Relaxed structures: Sc3InC

In Sc3InC, a fraction x of the In atoms was replaced by Sn. Every composition used one cell of 10 atoms with 2 of these sites, and the atoms and the lattice relaxed.

Sc3InC (Pm-3m), relaxed in LDA (ABINIT):
{"group": "Pm-3m", "cell": {"a": 4.456}, "sites": [["C", "1b", 0.5, 0.5, 0.5], ["In", "1a", 0, 0, 0], ["Sc", "3c", 0, 0.5, 0.5]]}

Sc3InC (Pm-3m), relaxed in vdW-DF2 (SIESTA):
{"group": "Pm-3m", "cell": {"a": 4.627}, "sites": [["C", "1b", 0.5, 0.5, 0.5], ["In", "1a", 0, 0, 0], ["Sc", "3c", 0, 0.5, 0.5]]}

Sc6InSnC2 (Fm-3m), relaxed in PBEsol (VASP):
{"group": "Fm-3m", "cell": {"a": 8.987}, "sites": [["C", "8c", 0.25, 0.25, 0.25], ["In", "4b", 0, 0, 0.5], ["Sc", "24d", 0, 0.25, 0.25], ["Sn", "4a", 0, 0, 0]]}

Sc6InSnC2 (Fm-3m), relaxed in LDA (ABINIT):
{"group": "Fm-3m", "cell": {"a": 8.89}, "sites": [["C", "8c", 0.25, 0.25, 0.25], ["In", "4b", 0, 0, 0.5], ["Sc", "24d", 0, 0.25, 0.25], ["Sn", "4a", 0, 0, 0]]}

Sc6InSnC2 (Fm-3m), relaxed in vdW-DF2 (SIESTA):
{"group": "Fm-3m", "cell": {"a": 9.237}, "sites": [["C", "8c", 0.25, 0.25, 0.25], ["In", "4b", 0, 0, 0.5], ["Sc", "24d", 0, 0.25, 0.25], ["Sn", "4a", 0, 0, 0]]}

Sc3SnC (Pm-3m), relaxed in PBEsol (VASP):
{"group": "Pm-3m", "cell": {"a": 4.484}, "sites": [["C", "1b", 0.5, 0.5, 0.5], ["Sc", "3c", 0, 0.5, 0.5], ["Sn", "1a", 0, 0, 0]]}

Sc3SnC (Pm-3m), relaxed in LDA (ABINIT):
{"group": "Pm-3m", "cell": {"a": 4.436}, "sites": [["C", "1b", 0.5, 0.5, 0.5], ["Sc", "3c", 0, 0.5, 0.5], ["Sn", "1a", 0, 0, 0]]}

Sc3SnC (Pm-3m), relaxed in vdW-DF2 (SIESTA):
{"group": "Pm-3m", "cell": {"a": 4.613}, "sites": [["C", "1b", 0.5, 0.5, 0.5], ["Sc", "3c", 0, 0.5, 0.5], ["Sn", "1a", 0, 0, 0]]}
